Crystal record: Zr3W2 (I4/mmm)

Zr3W2 was built from Ta3W2 (I4/mmm) by replacing Ta by Zr.

Our DFT code relaxed the cell in r2SCAN, with our DFT code's soft PAW datasets, plane waves to 500 eV, Gaussian smearing of 0.1 eV. A copy was also relaxed with the hybrid HSE06 (our DFT code), PBEsol (our DFT code) and the machine-learned potential PET-OMat-S.

Computing times, on virtual CPUs of a shared AMD EPYC server
Method | k-points | One run
r2SCAN (our DFT code) | 11×11×11 | 60 s on 1 CPU
PBEsol (our DFT code) | 11×11×11 | 46 s on 1 CPU
revTPSS (VASP) | 11×11×11 | not given
r2SCAN-L (VASP) | 11×11×11 | not given
HSE06 (our DFT code) | 9×9×9 | 52 s on 8 CPUs
PET-OMat-S | n/a | under 1 s on 1 CPU
One run is the wall time to compute the 5-atom cell from scratch, at fixed geometry with those k-points, plus any analysis of its bands, orbitals and charges, which differs between methods.

HSE06 tends to make a metal's bands too wide and its moments too large, so a GGA is often nearer to measurement. The density of states is a broadened average over interpolated bands, and can be 20% or more from the value at the Fermi level itself.

The crystal is tetragonal (I4/mmm). Its primitive cell in JSON:
{"lattice_angstrom": [[0.0, -3.3902, 0.0], [-3.3902, 0.0, 0.0], [1.6951, -1.6951, -8.6276]], "species": ["Zr", "Zr", "Zr", "W", "W"], "fractional": [[0.0, 0.0, 0.0], [0.187, 0.813, 0.6261], [0.813, 0.187, 0.3739], [0.3997, 0.6003, 0.2006], [0.6003, 0.3997, 0.7994]]}

At 0 K, r2SCAN finds no imaginary vibration at the zone centre. In r2SCAN it is unstable against its elements.

Formation energy (eV/atom): r2SCAN gives 0.231, HSE06 gives 0.277, PBEsol gives 0.182, PET-OMat-S gives 0.189
Volume per atom (Å³): r2SCAN gives 19.83, HSE06 gives 19.94, PBEsol gives 19.07, PET-OMat-S gives 19.85
Bulk modulus (GPa): HSE06 gives 111, PBEsol gives 135, PET-OMat-S gives 112
Density of states at E_F (states/eV per atom): r2SCAN gives 1.38, HSE06 gives 0.90, PBEsol gives 1.52
Shear modulus (GPa): HSE06 gives 32, PBEsol gives 37, PET-OMat-S gives 19
Debye temperature from elasticity (K): HSE06 gives 214, PBEsol gives 228, PET-OMat-S gives 164

It has no band gap in r2SCAN, and the states at the Fermi level are mainly Zr d and W d. It has none in HSE06 either. The force field EAM has no result, as it relaxes the crystal to another structure.